Relaxed structures: RuRh4Pt7

The amount of Pd in RuRh4Pt7 was varied, by putting it in place of one Rh atom (site 1 of 2) in cells of 48 and 12 atoms. In each cell the atoms and the lattice relaxed.

RuRh4Pt7 (P-3m1), relaxed in optB86b-vdW (VASP):
{"group": "P-3m1", "cell": {"a": 2.751, "c": 26.89}, "sites": [["Pt", "1b", 0, 0, 0.5], ["Pt", "2c", 0, 0, 0.2478], ["Pt", "2d", "1/3", "2/3", 0.6653], ["Pt", "2d", "1/3", "2/3", 0.9186], ["Rh", "2d", "1/3", "2/3", 0.1649], ["Rh", "2d", "1/3", "2/3", 0.4175], ["Ru", "1a", 0, 0, 0]]}

RuRh4Pt7 (P-3m1), relaxed in r2SCAN+SOC (our DFT code):
{"group": "P-3m1", "cell": {"a": 2.748, "c": 26.848}, "sites": [["Pt", "1b", 0, 0, 0.5], ["Pt", "2c", 0, 0, 0.2479], ["Pt", "2d", "1/3", "2/3", 0.6653], ["Pt", "2d", "1/3", "2/3", 0.9185], ["Rh", "2d", "1/3", "2/3", 0.1649], ["Rh", "2d", "1/3", "2/3", 0.4175], ["Ru", "1a", 0, 0, 0]]}

RuRh4Pt7 (P-3m1), relaxed in HISS (our DFT code):
{"group": "P-3m1", "cell": {"a": 2.729, "c": 26.614}, "sites": [["Pt", "1b", 0, 0, 0.5], ["Pt", "2c", 0, 0, 0.2481], ["Pt", "2d", "1/3", "2/3", 0.6645], ["Pt", "2d", "1/3", "2/3", 0.9189], ["Rh", "2d", "1/3", "2/3", 0.1647], ["Rh", "2d", "1/3", "2/3", 0.4183], ["Ru", "1a", 0, 0, 0]]}

Pd substituting for Rh (site 1 of 2) in RuRh4Pt7 (P-3m1), 6.25% Pd, relaxed in r2SCAN (our DFT code):
{"group": "P3m1", "cell": {"a": 5.498, "c": 26.866}, "sites": [["Pd", "1a", 0, 0, 0.1644], ["Pt", "1a", 0, 0, 0.6652], ["Pt", "1a", 0, 0, 0.9185], ["Pt", "1b", "1/3", "2/3", 0.2476], ["Pt", "1b", "1/3", "2/3", 0.5], ["Pt", "1b", "1/3", "2/3", 0.752], ["Pt", "1c", "2/3", "1/3", 0.0818], ["Pt", "1c", "2/3", "1/3", 0.3358], ["Pt", "3d", 0.0001, 0.5, 0.6651], ["Pt", "3d", 0.0001, 0.5001, 0.9184], ["Pt", "3d", 0.1668, 0.3336, 0.335], ["Pt", "3d", 0.1677, 0.3355, 0.0807], ["Pt", "3d", 0.3334, 0.1667, 0.7519], ["Pt", "3d", 0.3334, 0.1667, 0.5002], ["Pt", "3d", 0.3346, 0.1673, 0.2486], ["Rh", "1a", 0, 0, 0.418], ["Rh", "1c", "2/3", "1/3", 0.5824], ["Rh", "1c", "2/3", "1/3", 0.8351], ["Rh", "3d", 0.0001, 0.5001, 0.4179], ["Rh", "3d", 0.0002, 0.5001, 0.165], ["Rh", "3d", 0.1666, 0.3332, 0.835], ["Rh", "3d", 0.1666, 0.3333, 0.5824], ["Ru", "1b", "1/3", "2/3", 0.9995], ["Ru", "3d", 0.3344, 0.1672, 0.9997]]}

Pd substituting for Rh (site 1 of 2) in RuRh4Pt7 (P-3m1), 6.25% Pd, relaxed in PBEsol (our DFT code):
{"group": "P3m1", "cell": {"a": 5.468, "c": 26.708}, "sites": [["Pd", "1a", 0, 0, 0.1646], ["Pt", "1a", 0, 0, 0.6653], ["Pt", "1a", 0, 0, 0.9183], ["Pt", "1b", "1/3", "2/3", 0.2477], ["Pt", "1b", "1/3", "2/3", 0.5], ["Pt", "1b", "1/3", "2/3", 0.7519], ["Pt", "1c", "2/3", "1/3", 0.0819], ["Pt", "1c", "2/3", "1/3", 0.3356], ["Pt", "3d", 0.0001, 0.5, 0.6652], ["Pt", "3d", 0.0001, 0.5, 0.9182], ["Pt", "3d", 0.1668, 0.3336, 0.3349], ["Pt", "3d", 0.1677, 0.3353, 0.0809], ["Pt", "3d", 0.3334, 0.1667, 0.7519], ["Pt", "3d", 0.3334, 0.1667, 0.5002], ["Pt", "3d", 0.3345, 0.1673, 0.2487], ["Rh", "1a", 0, 0, 0.4178], ["Rh", "1c", "2/3", "1/3", 0.5825], ["Rh", "1c", "2/3", "1/3", 0.8349], ["Rh", "3d", 0.0001, 0.5001, 0.4178], ["Rh", "3d", 0.0002, 0.5001, 0.1652], ["Rh", "3d", 0.1666, 0.3332, 0.8348], ["Rh", "3d", 0.1667, 0.3333, 0.5825], ["Ru", "1b", "1/3", "2/3", 0.9996], ["Ru", "3d", 0.3342, 0.1671, 0.9997]]}

Pd substituting for Rh (site 1 of 2) in RuRh4Pt7 (P-3m1), 6.25% Pd, relaxed in r2SCAN+SOC (our DFT code):
{"group": "P3m1", "cell": {"a": 5.5, "c": 26.858}, "sites": [["Pd", "1a", 0, 0, 0.1645], ["Pt", "1a", 0, 0, 0.6653], ["Pt", "1a", 0, 0, 0.9185], ["Pt", "1b", "1/3", "2/3", 0.2476], ["Pt", "1b", "1/3", "2/3", 0.5001], ["Pt", "1b", "1/3", "2/3", 0.752], ["Pt", "1c", "2/3", "1/3", 0.0819], ["Pt", "1c", "2/3", "1/3", 0.3356], ["Pt", "3d", 0, 0.5, 0.6653], ["Pt", "3d", 0.0001, 0.5, 0.9183], ["Pt", "3d", 0.1668, 0.3336, 0.3349], ["Pt", "3d", 0.1677, 0.3354, 0.0807], ["Pt", "3d", 0.3333, 0.1667, 0.752], ["Pt", "3d", 0.3334, 0.1667, 0.5002], ["Pt", "3d", 0.3345, 0.1673, 0.2486], ["Rh", "1a", 0, 0, 0.4178], ["Rh", "1c", "2/3", "1/3", 0.5825], ["Rh", "1c", "2/3", "1/3", 0.835], ["Rh", "3d", 0.0001, 0.5001, 0.4178], ["Rh", "3d", 0.0001, 0.5001, 0.165], ["Rh", "3d", 0.1666, 0.3332, 0.835], ["Rh", "3d", "1/6", 0.3333, 0.5825], ["Ru", "1b", "1/3", "2/3", 0.9996], ["Ru", "3d", 0.3347, 0.1674, 0.9997]]}

Pd substituting for Rh (site 1 of 2) in RuRh4Pt7 (P-3m1), 6.25% Pd, relaxed in HSE06 (our DFT code):
{"group": "P3m1", "cell": {"a": 5.479, "c": 26.705}, "sites": [["Pd", "1a", 0, 0, 0.1641], ["Pt", "1a", 0, 0, 0.665], ["Pt", "1a", 0, 0, 0.919], ["Pt", "1b", "1/3", "2/3", 0.2476], ["Pt", "1b", "1/3", "2/3", 0.4997], ["Pt", "1b", "1/3", "2/3", 0.7517], ["Pt", "1c", "2/3", "1/3", 0.0817], ["Pt", "1c", "2/3", "1/3", 0.3362], ["Pt", "3d", 0.0001, 0.5, 0.6646], ["Pt", "3d", 0.0003, 0.5002, 0.9188], ["Pt", "3d", 0.1669, 0.3337, 0.3351], ["Pt", "3d", 0.168, 0.336, 0.0805], ["Pt", "3d", 0.3333, 0.1667, 0.5002], ["Pt", "3d", 0.3334, 0.1667, 0.7517], ["Pt", "3d", 0.3348, 0.1674, 0.2487], ["Rh", "1a", 0, 0, 0.4182], ["Rh", "1c", "2/3", "1/3", 0.582], ["Rh", "1c", "2/3", "1/3", 0.8352], ["Rh", "3d", 0.0005, 0.5002, 0.165], ["Rh", "3d", 0.1665, 0.3331, 0.5819], ["Rh", "3d", 0.1666, 0.3332, 0.8354], ["Rh", "3d", 0.5, 0, 0.4181], ["Ru", "1b", "1/3", "2/3", 0], ["Ru", "3d", 0.3345, 0.1672, 0.9997]]}

Pd substituting for Rh (site 1 of 2) in RuRh4Pt7 (P-3m1), 6.25% Pd, relaxed in HISS (our DFT code) (doubtful: the cells may differ in a second way, such as a distortion that only some of them made, so their differences needn't come from the stated change):
{"group": "P3m1", "cell": {"a": 5.467, "c": 26.631}, "sites": [["Pd", "1a", 0, 0, 0.1635], ["Pt", "1a", 0, 0, 0.6659], ["Pt", "1a", 0, 0, 0.9195], ["Pt", "1b", "1/3", "2/3", 0.2487], ["Pt", "1b", "1/3", "2/3", 0.4975], ["Pt", "1b", "1/3", "2/3", 0.7508], ["Pt", "1c", "2/3", "1/3", 0.081], ["Pt", "1c", "2/3", "1/3", 0.3378], ["Pt", "3d", 0.0005, 0.5003, 0.6636], ["Pt", "3d", 0.0007, 0.5004, 0.9189], ["Pt", "3d", 0.1665, 0.3329, 0.3345], ["Pt", "3d", 0.1684, 0.3368, 0.0809], ["Pt", "3d", 0.3327, 0.1663, 0.5014], ["Pt", "3d", 0.3333, 0.1666, 0.7516], ["Pt", "3d", 0.3351, 0.1676, 0.2481], ["Rh", "1a", 0, 0, 0.4166], ["Rh", "1c", "2/3", "1/3", 0.5832], ["Rh", "1c", "2/3", "1/3", 0.8347], ["Rh", "3d", 0.0003, 0.5001, 0.1657], ["Rh", "3d", 0.167, 0.3341, 0.582], ["Rh", "3d", 0.1672, 0.3343, 0.8356], ["Rh", "3d", 0.5006, 0.0012, 0.4181], ["Ru", "1b", "1/3", "2/3", 0.0007], ["Ru", "3d", 0.3349, 0.1674, 0.9996]]}

Pd substituting for Rh (site 1 of 2) in RuRh4Pt7 (P-3m1), 25% Pd, relaxed in r2SCAN (our DFT code):
12
Lattice="2.7502 0 0 -1.3751 2.3817 0 0 0 26.9576" pbc="T T T"
Pt 1.375 0.794 2.136
Pd 0 1.588 4.433
Pt 0 0 6.732
Pt 1.375 0.794 9.07
Rh 0 1.588 11.29
Pt 0 0 13.498
Rh 1.375 0.794 15.709
Pt 0 1.588 17.934
Pt 0 0 20.27
Rh 1.375 0.794 22.5
Pt 0 1.588 24.738
Ru 0 0 26.914

Pd substituting for Rh (site 1 of 2) in RuRh4Pt7 (P-3m1), 25% Pd, relaxed in PBEsol (our DFT code):
12
Lattice="2.735 0 0 -1.3675 2.3686 0 0 0 26.7895" pbc="T T T"
Pt 1.368 0.79 2.133
Pd 0 1.579 4.412
Pt 0 0 6.689
Pt 1.368 0.79 9.005
Rh 0 1.579 11.213
Pt 0 0 13.411
Rh 1.368 0.79 15.612
Pt 0 1.579 17.824
Pt 0 0 20.141
Rh 1.368 0.79 22.357
Pt 0 1.579 24.583
Ru 0 0 26.752

Pd substituting for Rh (site 1 of 2) in RuRh4Pt7 (P-3m1), 25% Pd, relaxed in optB86b-vdW (VASP):
12
Lattice="2.7556 0 0 -1.3778 2.3864 0 0 0 26.9608" pbc="T T T"
Pt 1.378 0.795 2.142
Pd 0 1.591 4.437
Pt 0 0 6.73
Pt 1.378 0.795 9.065
Rh 0 1.591 11.285
Pt 0 0 13.498
Rh 1.378 0.795 15.713
Pt 0 1.591 17.938
Pt 0 0 20.273
Rh 1.378 0.795 22.502
Pt 0 1.591 24.742
Ru 0 0 26.921

Pd substituting for Rh (site 1 of 2) in RuRh4Pt7 (P-3m1), 25% Pd, relaxed in r2SCAN+SOC (our DFT code):
12
Lattice="2.7522 0 0 -1.3761 2.3835 0 0 0 26.9274" pbc="T T T"
Pt 1.376 0.795 2.137
Pd 0 1.589 4.433
Pt 0 0 6.727
Pt 1.376 0.795 9.056
Rh 0 1.589 11.273
Pt 0 0 13.483
Rh 1.376 0.795 15.696
Pt 0 1.589 17.917
Pt 0 0 20.243
Rh 1.376 0.795 22.469
Pt 0 1.589 24.708
Ru 0 0 26.886

Pd substituting for Rh (site 1 of 2) in RuRh4Pt7 (P-3m1), 25% Pd, relaxed in HSE06 (our DFT code):
12
Lattice="2.7419 0 0 -1.3709 2.3745 0 0 0 26.7865" pbc="T T T"
Pt 1.371 0.792 2.109
Pd 0 1.583 4.4
Pt 0 0 6.7
Pt 1.371 0.792 9.035
Rh 0 1.583 11.236
Pt 0 0 13.413
Rh 1.371 0.792 15.595
Pt 0 1.583 17.808
Pt 0 0 20.136
Rh 1.371 0.792 22.361
Pt 0 1.583 24.584
Ru 0 0 26.736

Pd substituting for Rh (site 1 of 2) in RuRh4Pt7 (P-3m1), 25% Pd, relaxed in HISS (our DFT code):
12
Lattice="2.7347 0 0 -1.3674 2.3683 0 0 0 26.7185" pbc="T T T"
Pt 1.367 0.789 2.099
Pd 0 1.579 4.388
Pt 0 0 6.694
Pt 1.367 0.789 9.027
Rh 0 1.579 11.21
Pt 0 0 13.376
Rh 1.367 0.789 15.552
Pt 0 1.579 17.755
Pt 0 0 20.078
Rh 1.367 0.789 22.296
Pt 0 1.579 24.522
Ru 0 0 26.673
